V2RhPd2 (I4/mmm)

The starting structure is a calculated one from the Alexandria database (agm005864039).

The geometry is from r2SCAN (our DFT code, 500 eV cutoff) under symmetry constraints. Single-point runs followed with the hybrid HSE06 (our DFT code). Values from PBEsol (our DFT code) and the machine-learned potential PET-OMat-S follow a separate relaxation.

Computing times, on virtual CPUs of a shared AMD EPYC server
Method | k-points | One run
r2SCAN (our DFT code) | 13×13×13 | 74 s on 1 CPU
r2SCAN (VASP) | 13×13×13 | not given
PBEsol (our DFT code) | 13×13×13 | 49 s on 1 CPU
r2SCAN+SOC (our DFT code) | 13×13×13 | 76 s on 2 CPUs
HSE06 (our DFT code) | 12×12×12 | 30 s on 16 CPUs
PET-OMat-S | n/a | under 1 s on 1 CPU
One run is the wall time to compute the 5-atom cell from scratch, at fixed geometry with those k-points, plus any analysis of its bands, orbitals and charges, which differs between methods.

HSE06 tends to make a metal's bands too wide and its moments too large, so a GGA is often nearer to measurement. The density of states is a broadened average over interpolated bands, and can be 20% or more from the value at the Fermi level itself.

The crystal is tetragonal (I4/mmm). Its primitive cell in JSON:
{"lattice_angstrom": [[0.0, -2.7063, 0.0], [-2.7063, 0.0, 0.0], [1.3531, -1.3531, -9.4738]], "species": ["V", "V", "Rh", "Pd", "Pd"], "fractional": [[0.4047, 0.5953, 0.1905], [0.5953, 0.4047, 0.8095], [0.0, 0.0, 0.0], [0.1941, 0.8059, 0.6118], [0.8059, 0.1941, 0.3882]]}

At 0 K, PBEsol finds no imaginary vibration at the zone centre.

Property | r2SCAN | HSE06 | PBEsol | PET-OMat-S
Formation energy (eV/atom) | −0.337 | n/a | −0.334 | −0.318
Volume per atom (Å³) | 13.88 | n/a | 13.61 | 14.20
Bulk modulus (GPa) | n/a | n/a | 229 | 188
Density of states at E_F (states/eV per atom) | 0.69 | 0.51 | 0.75 | n/a
Shear modulus (GPa) | n/a | n/a | 101 | 82
Debye temperature from elasticity (K) | n/a | n/a | 439 | 399
Highest phonon at Γ (cm⁻¹) | n/a | n/a | 295 | 280

It has no band gap in r2SCAN, and the states at the Fermi level are mainly V d. It has none in HSE06 either.